Crystal record: Ce2Cl3Br3 (Pm)

The starting structure is that of CeCl3 (P6_3/m), with half of the Cl replaced by Br in one ordered arrangement.

VASP relaxed the cell in PBE, with PBE PAW potentials (Cl, Br, Ce), a 500 eV cutoff, Gaussian smearing of 0.1 eV. A copy was also relaxed with the machine-learned potential PET-OMat-S.

Computing times, on virtual CPUs of a shared server
Method | k-points | One run
PBE (VASP) | 5×8×5 | 3.7 min on 16 CPUs
PET-OMat-S | n/a | under 1 s on 1 CPU
One run is the wall time to compute the 8-atom cell from scratch, at fixed geometry with those k-points, plus any analysis of its bands, orbitals and charges, which differs between methods.

The density of states is a broadened average over interpolated bands, and can be 20% or more from the value at the Fermi level itself. PBE often misses the gap of magnetic compounds like this one. The formation energy's elemental references include the Br2 molecule. The spins were started parallel, and another order may lie lower.

Monoclinic, Pm (No. 6), with a = 7.681 Å, b = 4.312 Å, c = 7.976 Å, β = 118.3°
Cl 1a (0.914, 0, 0.313), 1a (0.681, 0, 0.585), 1b (0.308, 1/2, 0.406)
Br 1b (0.081, 1/2, 0.703), 1a (0.380, 0, 0.087), 1b (0.630, 1/2, 0.912)
Ce 1a (0.338, 0, 0.661), 1b (0.668, 1/2, 0.332)

At 0 K, PET-OMat-S finds no imaginary vibration in a supercell of 16 atoms.

Formation energy (eV/atom): PBE gives −2.108, PET-OMat-S gives −2.237
Spin moment per atom (μB): PBE gives 0.25
Volume per atom (Å³): PBE gives 29.07, PET-OMat-S gives 29.22
Bulk modulus (GPa): PET-OMat-S gives 26
Density of states at E_F (states/eV per atom): PBE gives 1.51

It has no band gap in PBE, and the states at the Fermi level are mainly Ce f.